Relaxed structures: ReP3

Films of ReP3 with (001) faces were cut to different thicknesses. Each has the bulk's composition, and bare surfaces. The in-plane lattice was held at the bulk's, and all atoms relaxed.

ReP3 (Pnma), relaxed in PBE (Quantum ESPRESSO):
{"group": "Pnma", "cell": {"a": 15.452, "b": 3.147, "c": 5.163}, "sites": [["P", "4c", 0.0131, 0.25, 0.3532], ["P", "4c", 0.1182, 0.75, 0.8213], ["P", "4c", 0.2073, 0.75, 0.4775], ["Re", "4c", 0.1503, 0.25, 0.1499]]}

The (001) surface of ReP3 (Pnma), 5.2 Å film, relaxed in PBE (Quantum ESPRESSO):
16
Lattice="15.4525 0 0 0 3.1466 0 0 0 17.4306" pbc="T T F"
P 0.033 2.36 5.612
P 0.263 0.787 7.041
P 11.761 0.787 7.093
Re 6.1 2.36 7.466
P 3.761 2.36 7.744
P 8.44 2.36 7.709
P 13.74 0.787 8.293
Re 9.985 0.787 8.672
Re 2.259 0.787 8.759
P 6.014 0.787 9.137
P 0.714 2.36 9.721
P 11.488 2.36 9.687
Re 13.826 2.36 9.965
P 4.035 0.787 10.337
P 7.989 0.787 10.389
P 7.759 2.36 11.819

The (001) surface of ReP3 (Pnma), 7.8 Å film, relaxed in PBE (Quantum ESPRESSO):
24
Lattice="15.4525 0 0 0 3.1466 0 0 0 20.0145" pbc="T T F"
Re 5.988 2.36 6.804
P 8.537 2.36 6.948
P 14.122 2.36 6.91
P 3.697 2.36 7.315
P 12.472 0.787 7.665
P 0.019 0.787 8.133
Re 10.055 0.787 8.222
P 6.019 0.787 8.386
Re 2.359 0.787 8.774
P 7.975 0.787 9.299
P 13.666 0.787 9.578
P 10.867 2.36 9.923
P 4.586 0.787 10.092
P 1.786 2.36 10.436
P 7.477 2.36 10.716
Re 13.094 2.36 11.24
P 9.433 2.36 11.628
Re 5.398 2.36 11.793
P 15.433 2.36 11.882
P 2.98 2.36 12.35
P 11.755 0.787 12.7
P 1.331 0.787 13.104
P 6.915 0.787 13.067
Re 9.464 0.787 13.21

The (001) surface of ReP3 (Pnma), 10.3 Å film, relaxed in PBE (Quantum ESPRESSO):
32
Lattice="15.4525 0 0 0 3.1466 0 0 0 22.5984" pbc="T T F"
P 15.145 2.36 6.443
Re 5.999 2.36 7.02
P 8.413 2.36 7.139
P 12.056 0.787 7.27
P 3.724 2.36 7.613
P 0.215 0.787 7.831
Re 9.919 0.787 8.256
P 6.065 0.787 8.614
P 13.582 0.787 8.932
Re 2.472 0.787 9.011
P 8.005 0.787 9.646
P 10.844 2.36 9.918
P 4.574 0.787 10.23
P 1.921 2.36 10.699
Re 13.106 2.36 10.676
P 7.58 2.36 11.112
P 15.306 2.36 11.486
Re 5.38 2.36 11.922
P 9.647 2.36 11.9
P 12.3 0.787 12.368
P 3.118 2.36 12.681
P 0.279 0.787 12.953
Re 10.198 0.787 13.587
P 5.855 0.787 13.666
P 13.792 0.787 13.984
Re 2.193 0.787 14.343
P 7.941 0.787 14.768
P 11.45 2.36 14.985
P 4.33 0.787 15.328
P 0.687 2.36 15.459
Re 13.726 2.36 15.579
P 7.419 2.36 16.156

The (001) surface of ReP3 (Pnma), 12.9 Å film, relaxed in PBE (Quantum ESPRESSO):
40
Lattice="15.4525 0 0 0 3.1466 0 0 0 25.1824" pbc="T T F"
P 15.026 2.36 6.539
Re 5.891 2.36 6.948
P 8.344 2.36 7.024
P 12.123 0.787 7.34
P 3.611 2.36 7.61
P 0.145 0.787 7.922
Re 9.919 0.787 8.161
P 5.979 0.787 8.527
Re 2.375 0.787 9.078
P 13.599 0.787 9.077
P 7.953 0.787 9.476
P 10.86 2.36 9.81
P 4.503 0.787 10.158
P 1.813 2.36 10.805
Re 13.111 2.36 10.806
P 7.542 2.36 10.937
P 9.605 2.36 11.674
Re 5.353 2.36 11.832
P 15.235 2.36 11.814
P 12.309 0.787 12.515
P 3.144 2.36 12.667
P 0.217 0.787 13.369
Re 10.099 0.787 13.351
P 5.847 0.787 13.509
P 7.911 0.787 14.246
Re 2.342 0.787 14.376
P 13.639 0.787 14.377
P 10.95 2.36 15.024
P 4.592 0.787 15.372
P 7.499 2.36 15.706
P 1.853 2.36 16.105
Re 13.077 2.36 16.105
P 9.474 2.36 16.655
Re 5.534 2.36 17.022
P 15.308 2.36 17.261
P 11.842 0.787 17.572
P 3.33 2.36 17.842
P 7.108 0.787 18.158
Re 9.561 0.787 18.234
P 0.427 0.787 18.643
